Relaxed structures: ZrVO4

In ZrVO4, the spins of the V atoms were started parallel, alternating in sign from one plane of V to the next, or absent. Indices refer to the conventional cell of the ordered crystal (P2/c). The atoms, the lattice and the sizes of the moments relaxed in each state.

ZrVO4 (P2/c), spins ferromagnetic, relaxed in PBEsol (VASP):
{"group": "P2/c", "cell": {"a": 4.839, "b": 5.136, "c": 5.0, "beta": 97.99}, "sites": [["O", "4g", 0.238, 0.0796, 0.1002], ["O", "4g", 0.2573, 0.4352, 0.4894], ["V", "2f", 0.5, 0.3084, 0.25], ["Zr", "2e", 0, 0.2379, 0.75]]}

ZrVO4 (P2/c), spins alternating (001) planes, relaxed in r2SCAN (VASP):
{"group": "P2/c", "cell": {"a": 4.866, "b": 5.157, "c": 5.024, "beta": 97.13}, "sites": [["O", "4g", 0.2375, 0.0809, 0.5966], ["O", "4g", 0.255, 0.4344, 0.9845], ["V", "2f", 0.5, 0.304, 0.75], ["Zr", "2e", 0, 0.239, 0.25]]}

ZrVO4 (P2/c), spins alternating (001) planes, relaxed in PBEsol (VASP):
{"group": "P2/c", "cell": {"a": 4.845, "b": 5.134, "c": 5.0, "beta": 97.8}, "sites": [["O", "4g", 0.237, 0.0801, 0.6001], ["O", "4g", 0.2563, 0.4345, 0.9873], ["V", "2f", 0.5, 0.3057, 0.75], ["Zr", "2e", 0, 0.2397, 0.25]]}

ZrVO4 (P2/c), no spin, relaxed in r2SCAN (VASP):
{"group": "P2/c", "cell": {"a": 4.843, "b": 5.2, "c": 5.001, "beta": 98.16}, "sites": [["O", "4g", 0.2375, 0.0842, 0.1011], ["O", "4g", 0.2622, 0.4301, 0.4981], ["V", "2f", 0.5, 0.3093, 0.25], ["Zr", "2e", 0, 0.2374, 0.75]]}

ZrVO4 (P2/c), no spin, relaxed in PBEsol (VASP):
{"group": "P2/c", "cell": {"a": 4.828, "b": 5.159, "c": 4.986, "beta": 98.66}, "sites": [["O", "4g", 0.2377, 0.0814, 0.1034], ["O", "4g", 0.2618, 0.4325, 0.4971], ["V", "2f", 0.5, 0.3107, 0.25], ["Zr", "2e", 0, 0.2376, 0.75]]}
